Relaxed structures: LiMg14Zr

One point defect at a time was put into LiMg14Zr: Mg vacancy (site 1 of 7); Mg vacancy (site 2 of 7). The perfect cell has 32 atoms. Its lattice was held, and the atoms relaxed.

LiMg14Zr (Amm2), relaxed in r2SCAN:
{"group": "Amm2", "cell": {"a": 10.12, "b": 6.417, "c": 11.014}, "sites": [["Li", "2b", 0.5, 0, 0.6623], ["Mg", "2a", 0, 0, 0.1655], ["Mg", "2a", 0, 0, 0.667], ["Mg", "4c", 0.2518, 0, 0.3307], ["Mg", "4c", 0.2628, 0, 0.8321], ["Mg", "4d", 0, 0.2481, 0.9159], ["Mg", "4e", 0.5, 0.2401, 0.4205], ["Mg", "8f", 0.2541, 0.2486, 0.0851], ["Zr", "2b", 0.5, 0, 0.1662]]}

A neutral Mg vacancy (site 1 of 7) in LiMg14Zr (Amm2), 32-atom cell, relaxed in r2SCAN:
{"group": "Pmm2", "cell": {"a": 6.417, "b": 10.12, "c": 11.014}, "sites": [["Li", "1b", 0, 0.5, 0.663], ["Li", "1d", 0.5, 0.5, 0.1611], ["Mg", "1a", 0, 0, 0.6657], ["Mg", "1c", 0.5, 0, 0.1672], ["Mg", "1c", 0.5, 0, 0.666], ["Mg", "2e", 0.2482, 0, 0.917], ["Mg", "2e", 0.2523, 0, 0.4144], ["Mg", "2f", 0.2396, 0.5, 0.4208], ["Mg", "2f", 0.2602, 0.5, 0.922], ["Mg", "2g", 0, 0.2482, 0.3283], ["Mg", "2g", 0, 0.2626, 0.8328], ["Mg", "2h", 0.5, 0.251, 0.8316], ["Mg", "2h", 0.5, 0.2625, 0.3312], ["Mg", "4i", 0.2457, 0.2513, 0.0857], ["Mg", "4i", 0.2515, 0.2536, 0.5848], ["Zr", "1b", 0, 0.5, 0.1667], ["Zr", "1d", 0.5, 0.5, 0.6669]]}

A neutral Mg vacancy (site 1 of 7) in LiMg14Zr (Amm2), 32-atom cell, relaxed in PBEsol:
{"group": "Pmm2", "cell": {"a": 6.414, "b": 10.069, "c": 10.974}, "sites": [["Li", "1b", 0, 0.5, 0.6634], ["Li", "1d", 0.5, 0.5, 0.1613], ["Mg", "1a", 0, 0, 0.6658], ["Mg", "1c", 0.5, 0, 0.167], ["Mg", "1c", 0.5, 0, 0.6659], ["Mg", "2e", 0.2475, 0, 0.9183], ["Mg", "2e", 0.251, 0, 0.4137], ["Mg", "2f", 0.24, 0.5, 0.4195], ["Mg", "2f", 0.2591, 0.5, 0.9211], ["Mg", "2g", 0, 0.2487, 0.3276], ["Mg", "2g", 0, 0.2614, 0.8331], ["Mg", "2h", 0.5, 0.2519, 0.8314], ["Mg", "2h", 0.5, 0.2616, 0.3314], ["Mg", "4i", 0.245, 0.252, 0.0866], ["Mg", "4i", 0.2511, 0.2549, 0.5853], ["Zr", "1b", 0, 0.5, 0.166], ["Zr", "1d", 0.5, 0.5, 0.666]]}

A neutral Mg vacancy (site 2 of 7) in LiMg14Zr (Amm2), 32-atom cell, relaxed in r2SCAN:
{"group": "Pmm2", "cell": {"a": 6.417, "b": 10.12, "c": 11.014}, "sites": [["Li", "1b", 0, 0.5, 0.6613], ["Li", "1d", 0.5, 0.5, 0.164], ["Mg", "1a", 0, 0, 0.1643], ["Mg", "1c", 0.5, 0, 0.1655], ["Mg", "1c", 0.5, 0, 0.6642], ["Mg", "2e", 0.245, 0, 0.9103], ["Mg", "2e", 0.248, 0, 0.4182], ["Mg", "2f", 0.241, 0.5, 0.4208], ["Mg", "2f", 0.2596, 0.5, 0.9219], ["Mg", "2g", 0, 0.2509, 0.3322], ["Mg", "2g", 0, 0.2635, 0.8327], ["Mg", "2h", 0.5, 0.2507, 0.8311], ["Mg", "2h", 0.5, 0.2617, 0.3334], ["Mg", "4i", 0.2484, 0.2534, 0.0845], ["Mg", "4i", 0.2493, 0.2517, 0.5854], ["Zr", "1b", 0, 0.5, 0.1671], ["Zr", "1d", 0.5, 0.5, 0.6663]]}

A neutral Mg vacancy (site 2 of 7) in LiMg14Zr (Amm2), 32-atom cell, relaxed in PBEsol:
{"group": "Pmm2", "cell": {"a": 6.414, "b": 10.069, "c": 10.974}, "sites": [["Li", "1b", 0, 0.5, 0.6618], ["Li", "1d", 0.5, 0.5, 0.1641], ["Mg", "1a", 0, 0, 0.1642], ["Mg", "1c", 0.5, 0, 0.1656], ["Mg", "1c", 0.5, 0, 0.6642], ["Mg", "2e", 0.2451, 0, 0.9099], ["Mg", "2e", 0.2465, 0, 0.4195], ["Mg", "2f", 0.2419, 0.5, 0.4197], ["Mg", "2f", 0.2584, 0.5, 0.9204], ["Mg", "2g", 0, 0.2518, 0.3317], ["Mg", "2g", 0, 0.2611, 0.8323], ["Mg", "2h", 0.5, 0.252, 0.8308], ["Mg", "2h", 0.5, 0.2602, 0.3341], ["Mg", "4i", 0.2486, 0.253, 0.5862], ["Mg", "4i", 0.2487, 0.2549, 0.085], ["Zr", "1b", 0, 0.5, 0.1664], ["Zr", "1d", 0.5, 0.5, 0.6652]]}
